Relaxed structures: NbPd2

In NbPd2, every Pd atom was replaced by Cu, Pt or Au. Each began in the structure of NbPd2, and the atoms and the lattice relaxed within its symmetry.

NbPd2 (Immm), relaxed in GAM (VASP):
{"group": "Immm", "cell": {"a": 2.875, "b": 3.96, "c": 8.536}, "sites": [["Nb", "2a", 0, 0, 0], ["Pd", "4i", 0, 0, 0.3336]]}

NbPd2 (Immm), relaxed in SCAN (VASP):
{"group": "Immm", "cell": {"a": 2.824, "b": 3.924, "c": 8.415}, "sites": [["Nb", "2a", 0, 0, 0], ["Pd", "4i", 0, 0, 0.3335]]}

NbCu2 (Immm), relaxed in WC (GPAW):
{"group": "Immm", "cell": {"a": 2.617, "b": 3.93, "c": 7.936}, "sites": [["Cu", "4i", 0, 0, 0.3299], ["Nb", "2a", 0, 0, 0]]}

NbCu2 (Immm), relaxed in SCAN (VASP):
{"group": "Immm", "cell": {"a": 2.645, "b": 3.942, "c": 7.89}, "sites": [["Cu", "4i", 0, 0, 0.3301], ["Nb", "2a", 0, 0, 0]]}

NbPt2 (Immm), relaxed in GAM (VASP):
{"group": "Immm", "cell": {"a": 2.84, "b": 3.987, "c": 8.553}, "sites": [["Nb", "2a", 0, 0, 0], ["Pt", "4i", 0, 0, 0.3352]]}

NbPt2 (Immm), relaxed in WC (GPAW):
{"group": "Immm", "cell": {"a": 2.799, "b": 3.957, "c": 8.472}, "sites": [["Nb", "2a", 0, 0, 0], ["Pt", "4i", 0, 0, 0.3356]]}

NbPt2 (Immm), relaxed in SCAN (VASP):
{"group": "Immm", "cell": {"a": 2.783, "b": 3.955, "c": 8.469}, "sites": [["Nb", "2a", 0, 0, 0], ["Pt", "4i", 0, 0, 0.3353]]}

NbAu2 (Immm), relaxed in WC (GPAW):
{"group": "Immm", "cell": {"a": 2.914, "b": 4.138, "c": 8.504}, "sites": [["Au", "4i", 0, 0, 0.3351], ["Nb", "2a", 0, 0, 0]]}

NbAu2 (Immm), relaxed in SCAN (VASP):
{"group": "Immm", "cell": {"a": 2.965, "b": 4.073, "c": 8.435}, "sites": [["Au", "4i", 0, 0, 0.3346], ["Nb", "2a", 0, 0, 0]]}

NbAu2 (Immm), relaxed in HSE06 (our DFT code):
{"group": "Immm", "cell": {"a": 2.892, "b": 4.186, "c": 8.475}, "sites": [["Au", "4i", 0, 0, 0.3346], ["Nb", "2a", 0, 0, 0]]}

NbCu2 (Immm), held on the lattice of NbPd2, relaxed in r2SCAN (our DFT code):
{"group": "Immm", "cell": {"a": 2.827, "b": 3.928, "c": 8.414}, "sites": [["Cu", "4i", 0, 0, 0.327], ["Nb", "2a", 0, 0, 0]]}

NbCu2 (Immm), held on the lattice of NbPd2, relaxed in PBEsol (our DFT code):
{"group": "Immm", "cell": {"a": 2.801, "b": 3.914, "c": 8.349}, "sites": [["Cu", "4i", 0, 0, 0.3276], ["Nb", "2a", 0, 0, 0]]}

NbCu2 (Immm), held on the lattice of NbPd2, relaxed in WC (GPAW):
{"group": "Immm", "cell": {"a": 2.811, "b": 3.916, "c": 8.367}, "sites": [["Cu", "4i", 0, 0, 0.3281], ["Nb", "2a", 0, 0, 0]]}

NbCu2 (Immm), held on the lattice of NbPd2, relaxed in SCAN (VASP):
{"group": "Immm", "cell": {"a": 2.824, "b": 3.924, "c": 8.415}, "sites": [["Cu", "4i", 0, 0, 0.3267], ["Nb", "2a", 0, 0, 0]]}

NbCu2 (Immm), held on the lattice of NbPd2, relaxed in HSE06 (our DFT code):
{"group": "Immm", "cell": {"a": 2.83, "b": 3.903, "c": 8.391}, "sites": [["Cu", "4i", 0, 0, 0.3272], ["Nb", "2a", 0, 0, 0]]}
